Relaxed structures: Ni2AuSn

In Ni2AuSn, one Sn atom in 8 was replaced by Cd or In. All runs used one cell of 32 atoms, in which the atoms and the lattice relaxed.

Ni2AuSn (P4/mmm), relaxed in PBE:
{"group": "P4/mmm", "cell": {"a": 4.145, "c": 3.481}, "sites": [["Au", "1c", 0.5, 0.5, 0], ["Ni", "2e", 0, 0.5, 0.5], ["Sn", "1a", 0, 0, 0]]}

Cd substituting for Sn in Ni2AuSn (P4/mmm), 1 in 8, relaxed in PBE:
{"group": "I4/mmm", "cell": {"a": 8.242, "c": 14.06}, "sites": [["Au", "8f", 0.25, 0.25, 0.25], ["Au", "8h", 0.2469, 0.2469, 0], ["Cd", "2a", 0, 0, 0], ["Ni", "16n", 0, 0.2456, 0.375], ["Ni", "16n", 0, 0.259, 0.126], ["Sn", "2b", 0, 0, 0.5], ["Sn", "4c", 0, 0.5, 0], ["Sn", "4d", 0, 0.5, 0.25], ["Sn", "4e", 0, 0, 0.2442]]}

In substituting for Sn in Ni2AuSn (P4/mmm), 1 in 8, relaxed in PBE:
{"group": "I4/mmm", "cell": {"a": 8.27, "c": 13.982}, "sites": [["Au", "8f", 0.25, 0.25, 0.25], ["Au", "8h", 0.2477, 0.2477, 0], ["In", "2a", 0, 0, 0], ["Ni", "16n", 0, 0.2474, 0.3752], ["Ni", "16n", 0, 0.2555, 0.1259], ["Sn", "2b", 0, 0, 0.5], ["Sn", "4c", 0, 0.5, 0], ["Sn", "4d", 0, 0.5, 0.25], ["Sn", "4e", 0, 0, 0.2469]]}
